Relaxed structures: Ge2Si9C

One point defect at a time was put into Ge2Si9C: Ge-on-Si antisite (site 1 of 5); Si vacancy (site 2 of 5); Si-on-Ge antisite (site 1 of 2). The perfect cell has 48 atoms. Its lattice was held, and the atoms relaxed.

Ge2Si9C (Cm), relaxed in r2SCAN+rVV10:
{"group": "Cm", "cell": {"a": 6.473, "b": 11.23, "c": 6.486, "beta": 109.1}, "sites": [["C", "2a", 0.3685, 0.5, 0.6332], ["Ge", "2a", 0.2104, 0, 0.7362], ["Ge", "2a", 0.2633, 0.5, 0.295], ["Si", "2a", 0.3733, 0, 0.1288], ["Si", "4b", 0.2495, 0.1698, 0.245], ["Si", "4b", 0.2648, 0.3577, 0.7386], ["Si", "4b", 0.3753, 0.3387, 0.1214], ["Si", "4b", 0.3777, 0.1724, 0.6233]]}

A neutral Ge-on-Si antisite (site 1 of 5) in Ge2Si9C (Cm), 48-atom cell, relaxed in PBEsol:
48
Lattice="-5.3745 5.6103 6.1056 -5.3745 -5.6103 6.1056 7.5766 5.6103 6.1519" pbc="T T T"
Si 1.121 1.936 3.836
C -2.199 -0.002 3.876
Si -3.094 -1.591 4.515
Ge -0.216 0.001 4.508
Si -3.104 1.587 4.508
Si 0.139 4.016 4.523
Si -3.208 1.804 6.849
Si -3.204 -1.808 6.857
Si 0.013 -0.003 6.916
Si 3.276 1.801 6.881
Si 0.035 3.806 6.866
Si -3.233 5.608 6.902
Si 3.25 5.612 6.917
Si -4.272 -3.704 7.623
Si -1.045 -1.909 7.619
Si -1.048 1.907 7.605
Si -4.283 3.701 7.61
Si 2.197 3.703 7.62
Ge -4.303 -0.002 7.924
Ge -1.065 5.612 7.935
Ge 5.412 5.606 7.968
Si -7.494 -1.942 9.929
Si -1.017 -1.937 9.94
Si -7.5 1.933 9.92
Si -1.072 1.947 9.919
Si -4.267 3.674 9.93
Si 2.232 3.713 9.936
Si 2.215 7.542 9.949
C -4.344 -0.003 9.986
C -1.102 5.614 9.996
Ge -8.823 -0.01 10.6
Ge -2.36 -0.002 10.616
Si -5.24 1.589 10.628
Si -2.01 4.028 10.634
Ge 0.882 5.618 10.632
Si -1.995 7.205 10.645
Si 1.247 9.617 10.646
Ge 1.216 1.623 10.669
Si -5.341 1.806 12.969
Si 1.137 1.818 13.05
Si -2.101 3.795 12.973
Si 1.107 5.614 13.041
Si 1.138 9.417 12.991
Si -3.183 1.903 13.734
Si 0.049 3.715 13.763
Si 0.059 7.523 13.751
Ge -3.191 5.597 14.05
C -3.209 5.567 16.098

A neutral Si vacancy (site 2 of 5) in Ge2Si9C (Cm), 48-atom cell, relaxed in r2SCAN:
47
Lattice="-5.3896 5.6211 6.116 -5.3896 -5.6211 6.116 7.5932 5.6211 6.1583" pbc="T T T"
C -2.199 0.002 3.827
Si 1.117 1.943 3.794
Ge -0.234 0.009 4.465
Si -3.133 1.598 4.452
Si 0.137 4.02 4.519
Si -2.96 -1.62 4.612
Si -3.247 1.813 6.811
Si 3.237 1.795 6.82
Si -0.252 -0.12 6.887
Si 0.082 3.807 6.878
Si -3.294 5.627 6.867
Si 3.194 5.692 6.895
Si -2.001 -1.893 7.161
Si -4.416 3.706 7.538
Si -4.11 -3.555 7.6
Si -1.084 1.922 7.589
Si 2.262 3.728 7.665
Ge -4.173 -0.147 7.896
Ge -1.103 5.618 7.873
Ge 5.417 5.681 7.901
Si -1.18 -1.919 9.645
Si -7.53 -1.942 9.889
Si -7.532 1.915 9.862
Si -1.046 1.944 9.918
Si -4.325 3.681 9.87
Si 2.175 7.557 9.872
C -4.354 -0.011 9.982
Si 2.299 3.683 10.02
C -1.132 5.62 9.957
Ge -8.892 -0.012 10.554
Ge -2.375 -0.007 10.599
Si -5.289 1.585 10.582
Si 1.237 1.61 10.622
Si -2.042 4.024 10.59
Ge 0.882 5.613 10.603
Si -2.017 7.241 10.572
Si -5.624 1.956 12.917
Si -2.159 3.805 12.946
Si 1.006 9.428 12.893
Si 1.267 1.879 12.978
Si 1.177 5.58 13.017
Si -3.385 1.972 13.661
Si 0.033 3.711 13.714
Si 0.029 7.481 13.703
Ge -3.364 5.588 13.978
C -3.31 5.611 16.061
Si -4.264 4.01 16.62

A neutral Si vacancy (site 2 of 5) in Ge2Si9C (Cm), 48-atom cell, relaxed in PBEsol:
47
Lattice="-5.3745 5.6103 6.1056 -5.3745 -5.6103 6.1056 7.5766 5.6103 6.1519" pbc="T T T"
C -2.189 -0.002 3.828
Si 1.117 1.938 3.788
Si -3.118 1.589 4.445
Ge -0.236 0.002 4.471
Si 0.145 4.016 4.508
Si -2.955 -1.607 4.626
Si -3.241 1.81 6.8
Si 3.232 1.783 6.808
Si -0.268 -0.146 6.9
Si 0.098 3.807 6.867
Si -3.286 5.614 6.854
Si 3.196 5.691 6.883
Si -2.082 -1.875 7.126
Si -4.417 3.7 7.527
Si -4.074 -3.527 7.579
Si -1.076 1.92 7.582
Si 2.277 3.723 7.661
Ge -4.134 -0.165 7.884
Ge -1.097 5.611 7.87
Ge 5.411 5.679 7.908
Si -1.163 -1.922 9.594
Si -7.499 -1.944 9.871
Si -7.517 1.916 9.857
Si -1.043 1.947 9.91
Si -4.313 3.662 9.859
C -1.121 5.608 9.941
Si 2.18 7.544 9.856
C -4.332 -0.015 9.961
Si 2.303 3.669 10.016
Ge -8.872 -0.021 10.528
Si -1.999 7.225 10.548
Ge -2.364 -0.015 10.573
Si -5.27 1.57 10.573
Si 1.235 1.597 10.609
Si -2.038 4.028 10.575
Ge 0.878 5.602 10.577
Si -5.637 1.984 12.905
Si -2.149 3.806 12.925
Si 0.989 9.414 12.868
Si 1.284 1.871 12.962
Si 1.201 5.565 12.992
Si -3.389 1.978 13.632
Si 0.044 3.702 13.69
Si 0.039 7.457 13.687
Ge -3.357 5.577 13.968
C -3.294 5.6 16.037
Si -4.249 4.007 16.588

A neutral Si vacancy (site 2 of 5) in Ge2Si9C (Cm), 48-atom cell, relaxed in r2SCAN+rVV10:
47
Lattice="-5.3764 5.6149 6.113 -5.3764 -5.6149 6.113 7.5697 5.6149 6.1509" pbc="T T T"
C -2.193 0.003 3.826
Si 1.112 1.941 3.792
Si -3.124 1.597 4.45
Ge -0.234 0.007 4.462
Si 0.138 4.017 4.514
Si -2.953 -1.616 4.612
Si -3.242 1.812 6.807
Si 3.226 1.792 6.814
Si -0.257 -0.124 6.883
Si 0.082 3.804 6.871
Si -3.285 5.62 6.86
Si 3.185 5.687 6.887
Si -2.02 -1.888 7.154
Si -4.408 3.704 7.533
Si -4.097 -3.549 7.596
Si -1.084 1.92 7.583
Si 2.255 3.725 7.657
Ge -4.159 -0.149 7.891
Ge -1.103 5.612 7.868
Ge 5.4 5.676 7.895
Si -1.176 -1.923 9.635
Si -7.508 -1.94 9.884
Si -7.518 1.912 9.861
Si -1.05 1.944 9.912
Si -4.316 3.673 9.865
C -1.129 5.615 9.948
Si 2.163 7.549 9.866
C -4.342 -0.01 9.974
Si 2.291 3.675 10.011
Ge -8.871 -0.017 10.547
Ge -2.369 -0.011 10.589
Si -5.279 1.581 10.578
Si 1.226 1.607 10.615
Si -2.042 4.024 10.582
Ge 0.877 5.605 10.594
Si -2.016 7.231 10.565
Si -5.619 1.958 12.911
Si -2.156 3.802 12.934
Si 0.996 9.417 12.883
Si 1.261 1.877 12.969
Si 1.175 5.573 13.005
Si -3.382 1.971 13.651
Si 0.031 3.707 13.704
Si 0.026 7.47 13.694
Ge -3.36 5.581 13.968
C -3.306 5.609 16.047
Si -4.256 4.011 16.609

A neutral Si-on-Ge antisite (site 1 of 2) in Ge2Si9C (Cm), 48-atom cell, relaxed in r2SCAN:
48
Lattice="-5.3896 5.6211 6.116 -5.3896 -5.6211 6.116 7.5932 5.6211 6.1583" pbc="T T T"
Si 1.117 1.932 3.828
C -2.223 0 3.867
Si -3.11 -1.607 4.516
Ge -0.218 0 4.51
Si -3.11 1.607 4.516
Si 0.152 4.018 4.54
Si -3.209 -1.817 6.866
Si -0.001 0 6.921
Si -3.209 1.817 6.866
Si 3.28 1.816 6.892
Si 0.036 3.799 6.888
Si -3.243 5.621 6.916
Si 3.246 5.621 6.884
Si -4.297 -3.712 7.623
Si -1.053 -1.904 7.644
Si -1.053 1.904 7.644
Si -4.297 3.712 7.623
Si 2.202 3.718 7.636
Ge -4.299 0 7.93
Ge -1.064 5.621 7.936
Ge 5.416 5.621 7.941
Si -7.508 -1.93 9.933
Si -7.508 1.93 9.933
Si -4.272 3.689 9.944
Si -1.062 -1.898 9.969
C -4.299 0 10.031
Si -1.062 1.898 9.969
Si 2.217 3.682 9.957
C -1.108 5.621 10.017
Si 2.217 7.56 9.957
Ge -8.847 0 10.622
Si -2.402 0 10.633
Si -5.238 1.603 10.656
Si 1.223 1.599 10.663
Si -2.009 4.015 10.66
Ge 0.897 5.621 10.657
Si -2.009 7.227 10.66
Si 1.223 9.643 10.663
Si -5.354 1.822 13.004
Si 1.136 1.817 13.013
Si -2.109 3.805 13.008
Si 1.136 9.426 13.013
Si 1.113 5.621 13.07
Si -3.187 1.903 13.752
Si 0.054 3.713 13.771
Si 0.054 7.529 13.771
Ge -3.214 5.621 14.06
C -3.259 5.621 16.14

A neutral Si-on-Ge antisite (site 1 of 2) in Ge2Si9C (Cm), 48-atom cell, relaxed in r2SCAN+rVV10:
48
Lattice="-5.3764 5.6149 6.113 -5.3764 -5.6149 6.113 7.5697 5.6149 6.1509" pbc="T T T"
Si 1.112 1.932 3.826
C -2.219 0 3.862
Si -3.105 -1.603 4.514
Ge -0.222 0 4.506
Si -3.105 1.603 4.514
Si 0.148 4.017 4.536
Si -3.203 -1.814 6.86
Si -0.003 0 6.913
Si -3.203 1.814 6.86
Si 3.267 1.812 6.884
Si 0.032 3.796 6.882
Si -3.233 5.615 6.911
Si 3.233 5.615 6.876
Si -4.286 -3.707 7.618
Si -1.052 -1.902 7.637
Si -1.052 1.902 7.637
Si -4.286 3.707 7.618
Si 2.193 3.713 7.631
Ge -4.289 0 7.93
Ge -1.064 5.615 7.932
Ge 5.398 5.615 7.933
Si -7.493 -1.93 9.93
Si -7.493 1.93 9.93
Si -4.264 3.683 9.939
Si -1.061 -1.902 9.961
C -4.285 0 10.027
Si -1.061 1.902 9.961
Si 2.204 3.676 9.951
C -1.105 5.615 10.008
Si 2.204 7.554 9.951
Ge -8.827 0 10.619
Si -2.391 0 10.622
Si -5.229 1.598 10.649
Ge 0.891 5.615 10.65
Si 1.217 1.594 10.655
Si -2.006 4.015 10.652
Si -2.006 7.215 10.652
Si 1.217 9.636 10.655
Si -5.344 1.819 12.995
Si 1.129 1.815 13.001
Si -2.109 3.803 12.997
Si 1.129 9.415 13.001
Si 1.108 5.615 13.059
Si -3.184 1.902 13.744
Si 0.05 3.708 13.761
Si 0.05 7.521 13.761
Ge -3.212 5.615 14.052
C -3.253 5.615 16.127
